Relaxed structures: ScAuGe

In ScAuGe, every Ge atom was replaced by C, Zn or Ga. Each began in the structure of ScAuGe, and the atoms and the lattice relaxed within its symmetry.

ScAuC (P63mc), relaxed in PBE (VASP):
{"group": "P6_3mc", "cell": {"a": 3.799, "c": 7.347}, "sites": [["Au", "2b", "1/3", "2/3", 0.6948], ["C", "2b", "1/3", "2/3", 0.3599], ["Sc", "2a", 0, 0, 0.4445]]}

ScAuGa (P63mc), relaxed in PBE (VASP):
{"group": "P6_3mc", "cell": {"a": 4.442, "c": 6.565}, "sites": [["Au", "2b", "1/3", "2/3", 0.7246], ["Ga", "2b", "1/3", "2/3", 0.2732], ["Sc", "2a", 0, 0, 0.0015]]}
